Relaxed structures: Y4SiAs2Se

Films of Y4SiAs2Se with (100) faces were cut to different thicknesses. Each has the bulk's composition, and bare surfaces. The in-plane lattice was held at the bulk's, and all atoms relaxed.

The (100) surface of Y4SiAs2Se (I-4m2), 5.7 Å film, relaxed in r2SCAN:
16
Lattice="11.6462 0 0 0 5.8179 0 0 0 15.8678" pbc="T T F"
As 2.91 0 6.43
Se 8.744 0 6.423
Si 5.832 2.909 6.366
As 11.635 2.909 6.37
Y 2.926 2.909 6.526
Y 5.782 0 6.603
Y 8.709 2.909 6.604
Y 0.047 0 6.675
Y 5.87 2.909 9.193
Y 2.886 0 9.264
Y 8.749 0 9.342
Y 11.605 2.909 9.265
Se 2.921 2.909 9.445
As 8.733 2.909 9.438
Si 0.009 0 9.502
As 5.812 0 9.498

The (100) surface of Y4SiAs2Se (I-4m2), 5.7 Å film, relaxed in PBEsol:
16
Lattice="11.4846 0 0 0 5.7364 0 0 0 15.8678" pbc="T T F"
As 2.875 0 6.413
Se 8.617 0 6.413
Si 5.747 2.868 6.396
As 11.475 2.868 6.387
Y 5.714 0 6.617
Y 2.873 2.868 6.553
Y 8.601 2.868 6.633
Y 0.037 0 6.675
Y 2.859 0 9.235
Y 5.779 2.868 9.192
Y 8.615 0 9.315
Y 11.456 2.868 9.251
Si 0.005 0 9.472
As 5.733 0 9.481
Se 2.874 2.868 9.454
As 8.617 2.868 9.455

The (100) surface of Y4SiAs2Se (I-4m2), 8.6 Å film, relaxed in r2SCAN:
24
Lattice="11.6462 0 0 0 5.8179 0 0 0 18.7357" pbc="T T F"
As 2.912 0 6.421
Se 8.744 0 6.38
Si 5.834 2.909 6.422
As 11.634 2.909 6.373
Y 2.919 2.909 6.495
Y 0.052 0 6.584
Y 5.78 0 6.557
Y 8.712 2.909 6.564
Y 2.887 0 9.368
As 5.825 0 9.368
Y 8.759 0 9.368
Si 11.641 0 9.368
Se 2.907 2.909 9.368
Y 5.86 2.909 9.368
As 8.739 2.909 9.368
Y 11.609 2.909 9.368
Y 0.052 0 12.152
Y 5.78 0 12.179
Y 2.919 2.909 12.241
Y 8.712 2.909 12.172
As 2.912 0 12.314
Si 5.834 2.909 12.314
Se 8.744 0 12.355
As 11.634 2.909 12.362

The (100) surface of Y4SiAs2Se (I-4m2), 8.6 Å film, relaxed in PBEsol:
24
Lattice="11.4846 0 0 0 5.7364 0 0 0 18.7357" pbc="T T F"
As 2.875 0 6.439
Se 8.615 0 6.388
As 11.477 2.868 6.407
Y 2.861 2.868 6.544
Si 5.746 2.868 6.471
Y 0.035 0 6.611
Y 5.716 0 6.591
Y 8.612 2.868 6.603
Y 2.853 0 9.368
As 5.746 0 9.368
Y 8.632 0 9.368
Si 11.48 0 9.368
Se 2.868 2.868 9.368
Y 5.776 2.868 9.368
As 8.619 2.868 9.368
Y 11.454 2.868 9.368
Y 0.035 0 12.125
Y 5.716 0 12.145
Y 8.612 2.868 12.132
Y 2.861 2.868 12.191
As 2.875 0 12.297
Se 8.615 0 12.348
Si 5.746 2.868 12.265
As 11.477 2.868 12.328

The (100) surface of Y4SiAs2Se (I-4m2), 11.5 Å film, relaxed in r2SCAN:
32
Lattice="11.6462 0 0 0 5.8179 0 0 0 21.6035" pbc="T T F"
As 11.632 2.909 6.337
As 2.91 0 6.382
Se 8.743 0 6.351
Si 5.834 2.909 6.384
Y 5.78 0 6.542
Y 2.914 2.909 6.474
Y 0.051 0 6.589
Y 8.721 2.909 6.552
Y 2.887 0 9.323
Y 8.758 0 9.329
Se 2.909 2.909 9.35
Y 5.863 2.909 9.32
Y 11.608 2.909 9.334
As 5.825 0 9.365
Si 11.644 0 9.382
As 8.738 2.909 9.369
As 2.915 0 12.234
As 0.002 2.909 12.239
Si 5.82 2.909 12.222
Y 0.039 0 12.284
Y 5.784 0 12.27
Se 8.732 0 12.254
Y 2.935 2.909 12.275
Y 8.71 2.909 12.281
Y 5.874 2.909 15.015
Y 2.898 0 15.052
Y 8.737 0 15.13
Y 11.603 2.909 15.061
Si 0.011 0 15.219
As 8.734 2.909 15.222
As 5.809 0 15.267
Se 2.92 2.909 15.252

The (100) surface of Y4SiAs2Se (I-4m2), 11.5 Å film, relaxed in PBEsol:
32
Lattice="11.4846 0 0 0 5.7364 0 0 0 21.6035" pbc="T T F"
As 2.875 0 6.411
Se 8.616 0 6.386
As 11.474 2.868 6.386
Si 5.747 2.868 6.451
Y 0.037 0 6.635
Y 5.715 0 6.601
Y 2.856 2.868 6.552
Y 8.618 2.868 6.618
Y 2.861 0 9.341
Y 5.771 2.868 9.347
Y 11.457 2.868 9.349
As 5.745 0 9.389
Y 8.623 0 9.351
Si 11.481 0 9.408
Se 2.868 2.868 9.372
As 8.618 2.868 9.398
As 2.876 0 12.206
Se 8.61 0 12.232
As 0.003 2.868 12.214
Si 5.738 2.868 12.196
Y 0.029 0 12.256
Y 5.715 0 12.255
Y 2.881 2.868 12.252
Y 8.603 2.868 12.263
Y 2.876 0 14.985
Y 5.779 2.868 14.969
Y 11.458 2.868 15.003
Y 8.599 0 15.051
Si 0.004 0 15.153
As 5.731 0 15.217
Se 2.874 2.868 15.218
As 8.617 2.868 15.192

The (100) surface of Y4SiAs2Se (I-4m2), 14.3 Å film, relaxed in r2SCAN:
40
Lattice="11.6462 0 0 0 5.8179 0 0 0 24.4714" pbc="T T F"
Se 8.74 0 6.321
As 11.632 2.909 6.319
As 2.911 0 6.361
Si 5.831 2.909 6.379
Y 5.781 0 6.517
Y 2.911 2.909 6.453
Y 8.725 2.909 6.532
Y 0.05 0 6.557
Y 2.888 0 9.31
As 5.827 0 9.334
Y 8.76 0 9.311
Si 11.644 0 9.345
Se 2.91 2.909 9.319
Y 5.863 2.909 9.322
As 8.738 2.909 9.338
Y 11.607 2.909 9.322
Y 0.045 0 12.236
As 2.915 0 12.236
Y 5.781 0 12.236
Se 8.733 0 12.236
As 0 2.909 12.236
Y 2.927 2.909 12.236
Si 5.82 2.909 12.236
Y 8.717 2.909 12.236
As 5.827 0 15.138
Si 11.644 0 15.127
Y 5.863 2.909 15.149
As 8.738 2.909 15.133
Y 11.607 2.909 15.15
Y 2.888 0 15.161
Y 8.76 0 15.16
Se 2.91 2.909 15.152
Y 0.05 0 17.914
Y 8.725 2.909 17.939
Y 5.781 0 17.954
Y 2.911 2.909 18.019
As 2.911 0 18.11
Si 5.831 2.909 18.093
Se 8.74 0 18.15
As 11.632 2.909 18.152

The (100) surface of Y4SiAs2Se (I-4m2), 14.3 Å film, relaxed in PBEsol:
40
Lattice="11.4846 0 0 0 5.7364 0 0 0 24.4714" pbc="T T F"
As 2.874 0 6.419
Se 8.613 0 6.381
As 11.474 2.868 6.387
Y 2.857 2.868 6.547
Si 5.745 2.868 6.46
Y 0.036 0 6.621
Y 5.715 0 6.588
Y 8.618 2.868 6.612
Y 2.861 0 9.354
As 5.748 0 9.375
Y 8.625 0 9.358
Si 11.482 0 9.391
Se 2.869 2.868 9.36
Y 5.772 2.868 9.367
As 8.619 2.868 9.38
Y 11.457 2.868 9.36
Y 0.032 0 12.236
As 2.874 0 12.236
Y 5.712 0 12.236
Se 8.611 0 12.236
As -0.001 2.868 12.236
Y 2.873 2.868 12.236
Si 5.738 2.868 12.236
Y 8.61 2.868 12.236
Y 2.861 0 15.117
As 5.748 0 15.096
Y 8.625 0 15.114
Si 11.482 0 15.081
Se 2.869 2.868 15.111
Y 5.772 2.868 15.104
As 8.619 2.868 15.092
Y 11.457 2.868 15.111
Y 0.036 0 17.851
Y 5.715 0 17.883
Y 2.857 2.868 17.924
Y 8.618 2.868 17.859
Si 5.745 2.868 18.012
As 2.874 0 18.052
Se 8.613 0 18.09
As 11.474 2.868 18.085
